Relaxed structures: Ca4Zn2Al

In Ca4Zn2Al, one Al atom in 4 was replaced by Si, Ge or Hg. All runs used one cell of 28 atoms, in which the atoms and the lattice relaxed.

Si substituting for Al in Ca4Zn2Al (R-3m), 1 in 4, relaxed in r2SCAN (VASP):
{"group": "R-3m", "cell": {"a": 10.305, "c": 25.479}, "sites": [["Al", "9e", 0, 0.5, 0], ["Ca", "6c", 0, 0, 0.1226], ["Ca", "6c", 0, 0, 0.3785], ["Ca", "18h", 0.0067, 0.5034, 0.6239], ["Ca", "18h", 0.007, 0.5035, 0.8737], ["Si", "3a", 0, 0, 0], ["Zn", "6c", 0, 0, 0.2565], ["Zn", "18h", 0.0064, 0.5032, 0.2522]]}

Si substituting for Al in Ca4Zn2Al (R-3m), 1 in 4, relaxed in PBEsol (GPAW):
{"group": "R-3m", "cell": {"a": 10.186, "c": 25.123}, "sites": [["Al", "9e", 0, 0.5, 0], ["Ca", "6c", 0, 0, 0.1231], ["Ca", "6c", 0, 0, 0.3793], ["Ca", "18h", 0.0065, 0.5033, 0.6231], ["Ca", "18h", 0.0065, 0.5033, 0.8732], ["Si", "3a", 0, 0, 0], ["Zn", "6c", 0, 0, 0.2573], ["Zn", "18h", 0.0057, 0.5029, 0.2533]]}

Ge substituting for Al in Ca4Zn2Al (R-3m), 1 in 4, relaxed in r2SCAN (VASP):
{"group": "R-3m", "cell": {"a": 10.315, "c": 25.482}, "sites": [["Al", "9e", 0, 0.5, 0], ["Ca", "6c", 0, 0, 0.1231], ["Ca", "6c", 0, 0, 0.378], ["Ca", "18h", 0.0056, 0.5028, 0.6236], ["Ca", "18h", 0.0065, 0.5032, 0.8737], ["Ge", "3a", 0, 0, 0], ["Zn", "6c", 0, 0, 0.2559], ["Zn", "18h", 0.0072, 0.5036, 0.2522]]}

Ge substituting for Al in Ca4Zn2Al (R-3m), 1 in 4, relaxed in PBEsol (GPAW):
{"group": "R-3m", "cell": {"a": 10.199, "c": 25.135}, "sites": [["Al", "9e", 0, 0.5, 0], ["Ca", "6c", 0, 0, 0.1238], ["Ca", "6c", 0, 0, 0.3789], ["Ca", "18h", 0.0051, 0.5025, 0.6228], ["Ca", "18h", 0.0059, 0.5029, 0.8733], ["Ge", "3a", 0, 0, 0], ["Zn", "6c", 0, 0, 0.2567], ["Zn", "18h", 0.0061, 0.503, 0.2533]]}

Hg substituting for Al in Ca4Zn2Al (R-3m), 1 in 4, relaxed in r2SCAN (VASP):
{"group": "R-3m", "cell": {"a": 10.379, "c": 25.371}, "sites": [["Al", "9e", 0, 0.5, 0], ["Ca", "6c", 0, 0, 0.1257], ["Ca", "6c", 0, 0, 0.3783], ["Ca", "18h", 0.0009, 0.5005, 0.8737], ["Ca", "18h", 0.0019, 0.501, 0.6226], ["Hg", "3a", 0, 0, 0], ["Zn", "6c", 0, 0, 0.2547], ["Zn", "18h", 0.0042, 0.5021, 0.2535]]}

Hg substituting for Al in Ca4Zn2Al (R-3m), 1 in 4, relaxed in PBEsol (GPAW):
{"group": "R-3m", "cell": {"a": 10.265, "c": 25.028}, "sites": [["Al", "9e", 0, 0.5, 0], ["Ca", "6c", 0, 0, 0.1263], ["Ca", "6c", 0, 0, 0.3789], ["Ca", "18h", 0.0007, 0.5004, 0.8733], ["Ca", "18h", 0.0014, 0.5007, 0.6217], ["Hg", "3a", 0, 0, 0], ["Zn", "6c", 0, 0, 0.2556], ["Zn", "18h", 0.0041, 0.502, 0.2545]]}
